Relaxed structures: FeIr3

In FeIr3, one Fe atom in 8 was replaced by Pd or W. All runs used one cell of 32 atoms, in which the atoms and the lattice relaxed.

Pd substituting for Fe in FeIr3 (P4/mmm), 1 in 8, spin-polarized, relaxed in PBEsol:
{"group": "I4/mmm", "cell": {"a": 7.547, "c": 15.106}, "sites": [["Fe", "2b", 0, 0, 0.5], ["Fe", "4c", 0, 0.5, 0], ["Fe", "4d", 0, 0.5, 0.25], ["Fe", "4e", 0, 0, 0.2493], ["Ir", "8f", 0.25, 0.25, 0.25], ["Ir", "8h", 0.2454, 0.2454, 0.5], ["Ir", "16n", 0, 0.2498, 0.3745], ["Ir", "16n", 0, 0.2533, 0.1267], ["Pd", "2a", 0, 0, 0]]}

Pd substituting for Fe in FeIr3 (P4/mmm), 1 in 8, spin-polarized, relaxed in r2SCAN (doubtful):
{"group": "I4/mmm", "cell": {"a": 7.642, "c": 15.187}, "sites": [["Fe", "2b", 0, 0, 0.5], ["Fe", "4c", 0, 0.5, 0], ["Fe", "4d", 0, 0.5, 0.25], ["Fe", "4e", 0, 0, 0.2501], ["Ir", "8f", 0.25, 0.25, 0.25], ["Ir", "8h", 0.2469, 0.2469, 0.5], ["Ir", "16n", 0, 0.2497, 0.3747], ["Ir", "16n", 0, 0.2519, 0.1263], ["Pd", "2a", 0, 0, 0]]}

Pd substituting for Fe in FeIr3 (P4/mmm), 1 in 8, spin-polarized, relaxed in HSE06 (doubtful):
{"group": "I4/mmm", "cell": {"a": 7.644, "c": 15.169}, "sites": [["Fe", "2b", 0, 0, 0.5], ["Fe", "4c", 0, 0.5, 0], ["Fe", "4d", 0, 0.5, 0.25], ["Fe", "4e", 0, 0, 0.2511], ["Ir", "8f", 0.25, 0.25, 0.25], ["Ir", "8h", 0.2479, 0.2479, 0.5], ["Ir", "16n", 0, 0.2495, 0.3749], ["Ir", "16n", 0, 0.2505, 0.1259], ["Pd", "2a", 0, 0, 0]]}

Pd substituting for Fe in FeIr3 (P4/mmm), 1 in 8, spin-polarized, relaxed in HISS (doubtful):
{"group": "I4/mmm", "cell": {"a": 7.632, "c": 15.105}, "sites": [["Fe", "2b", 0, 0, 0.5], ["Fe", "4c", 0, 0.5, 0], ["Fe", "4d", 0, 0.5, 0.25], ["Fe", "4e", 0, 0, 0.2511], ["Ir", "8f", 0.25, 0.25, 0.25], ["Ir", "8h", 0.2482, 0.2482, 0.5], ["Ir", "16n", 0, 0.2492, 0.375], ["Ir", "16n", 0, 0.2499, 0.1258], ["Pd", "2a", 0, 0, 0]]}

W substituting for Fe in FeIr3 (P4/mmm), 1 in 8, spin-polarized, relaxed in PBEsol:
{"group": "I4/mmm", "cell": {"a": 7.567, "c": 15.123}, "sites": [["Fe", "2b", 0, 0, 0.5], ["Fe", "4c", 0, 0.5, 0], ["Fe", "4d", 0, 0.5, 0.25], ["Fe", "4e", 0, 0, 0.2516], ["Ir", "8f", 0.25, 0.25, 0.25], ["Ir", "8h", 0.2481, 0.2481, 0.5], ["Ir", "16n", 0, 0.2505, 0.1254], ["Ir", "16n", 0, 0.2509, 0.375], ["W", "2a", 0, 0, 0]]}

W substituting for Fe in FeIr3 (P4/mmm), 1 in 8, spin-polarized, relaxed in r2SCAN (doubtful):
{"group": "I4/mmm", "cell": {"a": 7.651, "c": 15.188}, "sites": [["Fe", "2b", 0, 0, 0.5], ["Fe", "4c", 0, 0.5, 0], ["Fe", "4d", 0, 0.5, 0.25], ["Fe", "4e", 0, 0, 0.2521], ["Ir", "8f", 0.25, 0.25, 0.25], ["Ir", "8h", 0.2493, 0.2493, 0.5], ["Ir", "16n", 0, 0.2495, 0.1254], ["Ir", "16n", 0, 0.2515, 0.3755], ["W", "2a", 0, 0, 0]]}

W substituting for Fe in FeIr3 (P4/mmm), 1 in 8, spin-polarized, relaxed in HSE06 (doubtful):
{"group": "I4/mmm", "cell": {"a": 7.655, "c": 15.158}, "sites": [["Fe", "2b", 0, 0, 0.5], ["Fe", "4c", 0, 0.5, 0], ["Fe", "4d", 0, 0.5, 0.25], ["Fe", "4e", 0, 0, 0.2524], ["Ir", "8f", 0.25, 0.25, 0.25], ["Ir", "8h", 0.2498, 0.2498, 0], ["Ir", "16n", 0, 0.2489, 0.1252], ["Ir", "16n", 0, 0.2521, 0.3757], ["W", "2a", 0, 0, 0]]}

W substituting for Fe in FeIr3 (P4/mmm), 1 in 8, spin-polarized, relaxed in HISS (doubtful):
{"group": "I4/mmm", "cell": {"a": 7.639, "c": 15.095}, "sites": [["Fe", "2b", 0, 0, 0.5], ["Fe", "4c", 0, 0.5, 0], ["Fe", "4d", 0, 0.5, 0.25], ["Fe", "4e", 0, 0, 0.2526], ["Ir", "8f", 0.25, 0.25, 0.25], ["Ir", "8h", 0.2494, 0.2494, 0], ["Ir", "16n", 0, 0.2488, 0.1253], ["Ir", "16n", 0, 0.2521, 0.3757], ["W", "2a", 0, 0, 0]]}
